Relaxed structures: K3AuSe2

One point defect at a time was put into K3AuSe2: Au vacancy; Se interstitial. The perfect cell has 24 atoms. Its lattice was held, and the atoms relaxed.

K3AuSe2 (R-3c), relaxed in HSE06:
{"group": "R-3c", "cell": {"a": 8.986, "c": 18.313}, "sites": [["Au", "6b", 0, 0, 0], ["K", "18e", 0, 0.2883, 0.75], ["Se", "12c", 0, 0, 0.1327]]}

A neutral Au vacancy in K3AuSe2 (R-3c), 24-atom cell, spin-polarized, relaxed in HSE06:
{"group": "R-3", "cell": {"a": 8.986, "c": 36.626}, "sites": [["Au", "3b", 0, 0, 0.5], ["Au", "6c", 0, 0, 0.2494], ["K", "18f", 0.0005, 0.7142, 0.8763], ["K", "18f", 0.005, 0.2921, 0.6264], ["Se", "6c", 0, 0, 0.0599], ["Se", "6c", 0, 0, 0.183], ["Se", "6c", 0, 0, 0.3158], ["Se", "6c", 0, 0, 0.4335]]}

A neutral Au vacancy in K3AuSe2 (R-3c), 24-atom cell, spin-polarized, relaxed in PBEsol:
{"group": "R-3", "cell": {"a": 8.887, "c": 35.858}, "sites": [["Au", "3b", 0, 0, 0.5], ["Au", "6c", 0, 0, 0.25], ["K", "18f", 0.0002, 0.2881, 0.8762], ["K", "18f", 0.0045, 0.7087, 0.6258], ["Se", "6c", 0, 0, 0.0624], ["Se", "6c", 0, 0, 0.1826], ["Se", "6c", 0, 0, 0.3174], ["Se", "6c", 0, 0, 0.4324]]}

A neutral Au vacancy in K3AuSe2 (R-3c), 24-atom cell, spin-polarized, relaxed in r2SCAN:
{"group": "R-3", "cell": {"a": 8.922, "c": 36.419}, "sites": [["Au", "3b", 0, 0, 0.5], ["Au", "6c", 0, 0, 0.2498], ["K", "18f", 0.0005, 0.7127, 0.8761], ["K", "18f", 0.0034, 0.293, 0.6258], ["Se", "6c", 0, 0, 0.0619], ["Se", "6c", 0, 0, 0.1829], ["Se", "6c", 0, 0, 0.3166], ["Se", "6c", 0, 0, 0.4331]]}

A neutral Se interstitial in K3AuSe2 (R-3c), 24-atom cell, relaxed in HSE06:
25
Lattice="4.4932 7.7825 0 4.4932 -7.7825 0 -4.4932 2.5942 -12.2088" pbc="T T T"
Au 0.098 -5.102 -12.005
Se 0.093 0.082 -11.559
K 1.892 -2.558 -10.593
K 1.385 3.019 -10.588
K 1.431 7.476 -10.558
Se 4.533 2.664 -9.588
Au 0.029 0.01 -9.134
Se -0.048 5.234 -8.605
K 3.176 0.42 -7.689
K -1.854 2.606 -7.519
K 3.013 4.763 -7.295
Se -0.034 -0.063 -6.718
Au 4.098 -2.342 -6.234
Se 4.64 2.466 -5.378
K 0.87 -2.304 -4.454
K 1.652 1.576 -4.53
K 6.536 0.021 -4.416
Se 1.832 4.587 -3.916
Se 4.135 -2.201 -3.815
Au 4.641 2.561 -2.936
Se 0.127 0.045 -2.219
K 3.411 -4.726 -1.583
K 3.269 -0.199 -1.262
K 2.899 5.269 -1.041
Se 4.719 2.637 -0.504

A neutral Se interstitial in K3AuSe2 (R-3c), 24-atom cell, relaxed in PBEsol:
25
Lattice="4.4437 7.6968 0 4.4437 -7.6968 0 -4.4437 2.5656 -11.9525" pbc="T T T"
Au 0.07 -5.054 -11.733
Se 0.039 0.076 -11.38
K 1.825 -2.517 -10.372
K 1.344 2.953 -10.344
K 1.381 7.436 -10.327
Se 4.464 2.64 -9.328
Au 0.006 0.024 -8.969
Se -0.07 5.196 -8.411
K 3.113 0.376 -7.501
K -1.808 2.608 -7.351
K 2.998 4.768 -7.217
Se -0.046 -0.047 -6.567
Au 4.142 -2.341 -6.025
Se 4.553 2.493 -5.284
K 1 -2.265 -4.378
K 1.594 1.558 -4.434
K 6.439 0.027 -4.337
Se 2.108 4.466 -4.012
Se 4.294 -2.284 -3.616
Au 4.511 2.592 -2.854
Se 0.094 0.029 -2.189
K 3.26 -4.745 -1.499
K 3.208 -0.174 -1.264
K 2.806 5.217 -1.083
Se 4.593 2.623 -0.427

A neutral Se interstitial in K3AuSe2 (R-3c), 24-atom cell, relaxed in r2SCAN:
25
Lattice="4.4609 7.7265 0 4.4609 -7.7265 0 -4.4609 2.5755 -12.1397" pbc="T T T"
Au 0.096 -5.056 -11.927
Se 0.088 0.092 -11.514
K 1.862 -2.528 -10.547
K 1.385 2.993 -10.529
K 1.43 7.454 -10.495
Se 4.507 2.664 -9.508
Au 0.024 0.012 -9.087
Se -0.047 5.212 -8.569
K 3.127 0.413 -7.659
K -1.805 2.599 -7.474
K 2.972 4.728 -7.242
Se -0.044 -0.076 -6.67
Au 4.05 -2.298 -6.198
Se 4.62 2.438 -5.377
K 1.694 1.497 -4.499
K 0.861 -2.309 -4.422
K 6.477 0.006 -4.381
Se 1.813 4.507 -3.874
Se 4.086 -2.172 -3.778
Au 4.607 2.542 -2.93
Se 0.115 0.035 -2.212
K 3.397 -4.692 -1.606
K 3.233 -0.175 -1.249
K 2.889 5.241 -1.023
Se 4.698 2.628 -0.495
